Computed properties of Ru4Ni (Immm)

The starting structure is that of Ru (Fm-3m), with 1/5 of the Ru replaced by Ni in one ordered arrangement.

VASP relaxed the cell in r2SCAN, with PBE PAW potentials (Ni, Ru_pv), a 500 eV cutoff, Gaussian smearing of 0.1 eV. A copy was also relaxed with the machine-learned potential PET-OMat-S.

Computing times, on virtual CPUs of a shared AMD EPYC server
Method | k-points | One run
r2SCAN (VASP) | 13×13×13 | not given
r2SCAN (GPAW) | 13×13×13 | 27 min on 8 CPUs
MS-B86bl (VASP) | 13×13×13 | not given
LAK (VASP) | 13×13×13 | not given
PET-OMat-S | n/a | under 1 s on 1 CPU
One run is the wall time to compute the 5-atom cell from scratch, at fixed geometry with those k-points, plus any analysis of its bands, orbitals and charges, which differs between methods.

The properties listed below are for a state with no moment on Ni. The density of states is a broadened average over interpolated bands, and can be 20% or more from the value at the Fermi level itself.

{"space_group": "Immm (No. 71)", "abc_angstrom": [2.677, 3.707, 13.171], "angles": [90, 90, 90], "sites": [["Ni", "2a", 0, 0, 0], ["Ru", "4i", 0, 0, 0.4007], ["Ru", "4i", 0, 0, 0.1934]]}

At 0 K, PET-OMat-S finds no imaginary vibration in a supercell of 40 atoms. In r2SCAN it is unstable against its elements.

Property | Method and value
Formation energy (eV/atom) | r2SCAN gives 0.122, PET-OMat-S gives 0.118
Volume per atom (Å³) | r2SCAN gives 13.07, PET-OMat-S gives 13.29
Bulk modulus (GPa) | PET-OMat-S gives 270
Density of states at E_F (states/eV per atom) | r2SCAN gives 0.93

It has no band gap in r2SCAN, and the states at the Fermi level are mainly Ru d.